Relaxed structures: ZrCrTa2C4

In ZrCrTa2C4, a fraction x of the Cr atoms was replaced by W. Every composition used one cell of 16 atoms with 2 of these sites, and the atoms and the lattice relaxed.

ZrCrTa2C4 (C2/m), spin-polarized, relaxed in r2SCAN:
{"group": "C2/m", "cell": {"a": 10.507, "b": 3.171, "c": 5.477, "beta": 99.97}, "sites": [["C", "4i", 0.1267, 0.5, 0.385], ["C", "4i", 0.13, 0, 0.8673], ["Cr", "2c", 0, 0, 0.5], ["Ta", "4i", 0.2462, 0.5, 0.7435], ["Zr", "2b", 0, 0.5, 0]]}

ZrCrTa2C4 (started in C2/m), spin-polarized, relaxed in PBEsol (doubtful: it relaxed to a cell whose proportions differ from the given one's by over 8%):
{"group": "P-1", "cell": {"a": 3.152, "b": 5.405, "c": 5.409, "alpha": 99.08, "beta": 90.01, "gamma": 106.95}, "sites": [["C", "2i", 0.1291, 0.2582, 0.8653], ["C", "2i", 0.3765, 0.7532, 0.6128], ["Cr", "1b", 0, 0, 0.5], ["Ta", "2i", 0.2497, 0.4995, 0.2554], ["Zr", "1d", 0.5, 0, 0]]}

ZrCrTa2C4 (started in C2/m), spin-polarized, relaxed in HSE06:
{"group": "P-1", "cell": {"a": 3.162, "b": 5.46, "c": 5.481, "alpha": 80.45, "beta": 73.25, "gamma": 89.99}, "sites": [["C", "2i", 0.13, 0.8682, 0.74], ["C", "2i", 0.373, 0.6156, 0.2541], ["Cr", "1c", 0, 0.5, 0], ["Ta", "2i", 0.2536, 0.2559, 0.4927], ["Zr", "1d", 0.5, 0, 0]]}

Zr2CrWTa4C8 (P-1), spin-polarized, relaxed in HSE06:
{"group": "P-1", "cell": {"a": 5.477, "b": 6.313, "c": 6.316, "alpha": 60.08, "beta": 73.18, "gamma": 89.85}, "sites": [["C", "2i", 0.2495, 0.3854, 0.7453], ["C", "2i", 0.2515, 0.3846, 0.2452], ["C", "2i", 0.2599, 0.8688, 0.7506], ["C", "2i", 0.2601, 0.8672, 0.2515], ["Cr", "1g", 0, 0.5, 0.5], ["Ta", "2i", 0.4912, 0.7458, 0.0042], ["Ta", "2i", 0.4955, 0.2534, 0.4993], ["W", "1c", 0, 0.5, 0], ["Zr", "1a", 0, 0, 0], ["Zr", "1b", 0, 0, 0.5]]}

ZrWTa2C4 (P-1), relaxed in r2SCAN:
{"group": "P-1", "cell": {"a": 3.168, "b": 5.5, "c": 5.508, "alpha": 99.56, "beta": 90.02, "gamma": 106.73}, "sites": [["C", "2i", 0.1303, 0.2603, 0.8687], ["C", "2i", 0.3738, 0.7482, 0.616], ["Ta", "2i", 0.2505, 0.5007, 0.2535], ["W", "1b", 0, 0, 0.5], ["Zr", "1d", 0.5, 0, 0]]}

ZrWTa2C4 (P-1), relaxed in PBEsol (doubtful: it relaxed to a cell whose proportions differ from the given one's by over 8%):
{"group": "P-1", "cell": {"a": 3.151, "b": 5.468, "c": 5.469, "alpha": 99.57, "beta": 106.73, "gamma": 90.03}, "sites": [["C", "2i", 0.1297, 0.868, 0.2591], ["C", "2i", 0.3745, 0.6159, 0.7493], ["Ta", "2i", 0.2492, 0.2519, 0.4983], ["W", "1c", 0, 0.5, 0], ["Zr", "1d", 0.5, 0, 0]]}

ZrWTa2C4 (P-1), relaxed in HSE06:
{"group": "P-1", "cell": {"a": 3.154, "b": 5.475, "c": 5.49, "alpha": 99.56, "beta": 90.01, "gamma": 106.73}, "sites": [["C", "2i", 0.1301, 0.2598, 0.8693], ["C", "2i", 0.374, 0.7486, 0.6166], ["Ta", "2i", 0.2504, 0.5003, 0.2534], ["W", "1b", 0, 0, 0.5], ["Zr", "1d", 0.5, 0, 0]]}
